Relaxed structures: W7Co6

Films of W7Co6 with (10-11) faces were cut to different thicknesses. Each has the bulk's composition, and bare surfaces. The in-plane lattice was held at the bulk's, and all atoms relaxed.

The (10-11) surface of W7Co6 (R-3m), 4.1 Å film, relaxed in r2SCAN:
13
Lattice="4.7692 0 0 -2.3846 8.6911 0 0 0 16.6642" pbc="T T F"
Co 0 6.122 6.713
W 2.385 5.235 6.781
W 2.385 7.769 7.129
W 0 3.913 7.805
Co 1.158 1.488 7.913
Co 3.611 1.488 7.913
W 0 8.037 8.332
Co -1.226 5.895 8.751
Co 1.226 5.895 8.751
W 2.385 3.47 8.859
W 2.385 8.305 9.535
W 0 2.148 9.883
Co 2.385 1.261 9.951

The (10-11) surface of W7Co6 (R-3m), 4.1 Å film, relaxed in PBEsol:
13
Lattice="4.7533 0 0 -2.3766 8.6639 0 0 0 16.6642" pbc="T T F"
Co 0 6.116 6.717
W 2.377 5.19 6.79
W 2.377 7.717 7.13
W 0 3.9 7.788
Co 1.158 1.484 7.907
Co 3.595 1.484 7.907
W 0 8.012 8.332
Co -1.218 5.876 8.757
Co 1.218 5.876 8.757
W 2.377 3.46 8.876
W 2.377 8.306 9.534
Co 2.377 1.244 9.947
W 0 2.17 9.874

The (10-11) surface of W7Co6 (R-3m), 8.1 Å film, relaxed in r2SCAN:
26
Lattice="4.7692 0 0 -2.3846 8.6911 0 0 0 20.7289" pbc="T T F"
Co 0 6.075 6.654
W 2.385 5.139 6.772
W 2.385 7.719 7.091
W 0 3.874 7.775
Co 1.128 1.523 7.98
Co 3.641 1.523 7.98
W 0 8.114 8.159
Co -1.202 5.977 8.73
Co 1.202 5.977 8.73
W 2.385 3.518 9.007
W 2.385 8.178 9.727
Co 2.385 1.061 9.984
W 0 2.102 10.148
W 0 4.627 10.58
Co 2.385 5.668 10.745
W 0 7.242 11.002
W 2.385 3.21 11.722
Co 1.202 0.752 11.999
Co 3.567 0.752 11.999
W 2.385 7.306 12.57
Co -1.128 5.205 12.749
Co 1.128 5.205 12.749
W 0 2.855 12.954
W 0 7.701 13.638
W 2.385 1.589 13.957
Co 0 0.654 14.075

The (10-11) surface of W7Co6 (R-3m), 8.1 Å film, relaxed in PBEsol:
26
Lattice="4.7533 0 0 -2.3766 8.6639 0 0 0 20.7289" pbc="T T F"
Co 0 6.051 6.662
W 2.377 5.094 6.782
W 2.377 7.674 7.102
W 0 3.854 7.783
Co 1.13 1.517 7.982
Co 3.623 1.517 7.982
W 0 8.079 8.175
Co -1.199 5.952 8.733
Co 1.199 5.952 8.733
W 2.377 3.504 9.018
W 2.377 8.154 9.727
Co 2.377 1.061 9.984
W 0 2.1 10.144
W 0 4.607 10.585
Co 2.377 5.647 10.745
W 0 7.217 11.002
W 2.377 3.204 11.711
Co 1.199 0.756 11.996
Co 3.554 0.756 11.996
W 2.377 7.293 12.554
Co -1.13 5.191 12.747
Co 1.13 5.191 12.747
W 0 2.853 12.946
W 0 7.697 13.627
W 2.377 1.613 13.947
Co 0 0.657 14.066

The (10-11) surface of W7Co6 (R-3m), 12.2 Å film, relaxed in r2SCAN:
39
Lattice="4.7692 0 0 -2.3846 8.6911 0 0 0 24.7935" pbc="T T F"
Co 0 6.06 6.636
W 2.385 5.134 6.756
W 2.385 7.713 7.076
W 0 3.868 7.778
Co 1.124 1.523 7.988
Co 3.646 1.523 7.988
W 0 8.119 8.125
Co -1.197 5.972 8.718
Co 1.197 5.972 8.718
W 2.385 3.527 8.995
W 2.385 8.2 9.688
Co 2.385 1.076 9.979
W 0 2.111 10.193
W 0 4.627 10.603
Co 2.385 5.628 10.7
W 0 7.268 10.955
W 2.385 3.202 11.706
Co 1.221 0.788 12.012
Co 3.549 0.788 12.012
W 2.385 7.383 12.397
Co -1.164 5.287 12.781
Co 1.164 5.287 12.781
W 0 2.873 13.087
W 0 7.498 13.838
Co 0 0.446 14.093
W 2.385 1.448 14.19
W 2.385 3.963 14.601
Co 0 4.999 14.815
W 2.385 6.565 15.106
W 0 2.548 15.798
Co 1.188 0.103 16.075
Co 3.581 0.103 16.075
W 0 6.647 16.669
Co 1.261 4.552 16.805
Co 3.508 4.552 16.805
W 2.385 2.207 17.016
W 2.385 7.053 17.718
W 0 0.941 18.037
Co 2.385 0.015 18.157

The (10-11) surface of W7Co6 (R-3m), 12.2 Å film, relaxed in PBEsol:
39
Lattice="4.7533 0 0 -2.3766 8.6639 0 0 0 24.7935" pbc="T T F"
Co 0 6.035 6.654
W 2.377 5.088 6.773
W 2.377 7.666 7.092
W 0 3.847 7.793
Co 1.126 1.517 7.994
Co 3.627 1.517 7.994
W 0 8.083 8.146
Co -1.193 5.948 8.728
Co 1.193 5.948 8.728
W 2.377 3.513 9.016
W 2.377 8.174 9.696
Co 2.377 1.071 9.982
W 0 2.107 10.196
W 0 4.607 10.612
Co 2.377 5.604 10.708
W 0 7.243 10.964
W 2.377 3.192 11.711
Co 1.215 0.791 12.011
Co 3.539 0.791 12.011
W 2.377 7.36 12.397
Co -1.162 5.265 12.782
Co 1.162 5.265 12.782
W 0 2.864 13.083
W 0 7.477 13.83
Co 0 0.452 14.085
W 2.377 1.449 14.182
W 2.377 3.948 14.598
Co 0 4.985 14.812
W 2.377 6.545 15.097
W 0 2.543 15.778
Co 1.183 0.107 16.065
Co 3.57 0.107 16.065
W 0 6.636 16.647
Co 1.251 4.539 16.799
Co 3.503 4.539 16.799
W 2.377 2.209 17.001
W 2.377 7.054 17.701
W 0 0.968 18.021
Co 2.377 0.021 18.139
